Computed properties of LuTaO4 (C2)

This crystal was derived from YTaO4 (Pc; itself made from ZrO2 by substitution) by replacing Y by Lu, then rearranging the Lu and Ta atoms into a pattern of space group C2.

Method
We optimised the atoms and lattice with plane-wave PBE, keeping the symmetry. We then ran the hybrid HSEsol on the result.

Computing times, on virtual CPUs of a shared Intel Xeon (Granite Rapids) server
Method | k-points | One run
PBE | 4×4×4 | 2.7 min on 2 CPUs
r2SCAN | 4×4×4 | 4.8 min on 4 CPUs
HSEsol | 2×2×2 | 2 min on 6 CPUs
One run is the wall time to compute the 24-atom cell from scratch, at fixed geometry with those k-points, plus any analysis of its bands, orbitals and charges, which differs between methods.

Properties
Property | Method and value
Band gap (eV) | PBE gives 3.00, HSEsol gives 4.49
Formation energy (eV/atom) | PBE gives −3.149
Volume per atom (Å³) | PBE gives 12.88

In PBE the gap is indirect; the valence edge is mainly O p; the conduction edge is mainly Ta d.

Experiment
A sample of this composition has been made, with a cell that fits P2/c (Dias et al., 2016).

Stability
At 0 K, the machine-learned potential MACE-MPA-0 finds no imaginary vibration at the zone centre. In PBE another ordering, of space group P2/c, lies 64 meV/atom lower.

Structure
data_LuTaO4
_symmetry_space_group_name_H-M 'C2'
_symmetry_Int_Tables_number 5
_cell_length_a 9.964
_cell_length_b 11.717
_cell_length_c 7.145
_cell_angle_alpha 90
_cell_angle_beta 132.15
_cell_angle_gamma 90
loop_
_atom_site_label
_atom_site_fract_x
_atom_site_fract_y
_atom_site_fract_z
O1 0.2438 0.7027 0.2052
O2 0.1984 0.193 0.1493
O3 0.4948 0.2996 0.2811
O4 0.009 0.3023 0.3175
O5 0.2056 0.4375 0.1541
O6 0.1851 0.9492 0.1406
O7 0.0434 0.0681 0.3203
O8 0.0643 0.5448 0.339
Lu1 0.2478 0.4068 0.4942
Lu2 0 0.5936 0
Ta1 0 0.0934 0
Ta2 0 0.1692 0.5
Lu3 0 0.653 0.5
Ta3 0.2483 0.8413 0.0075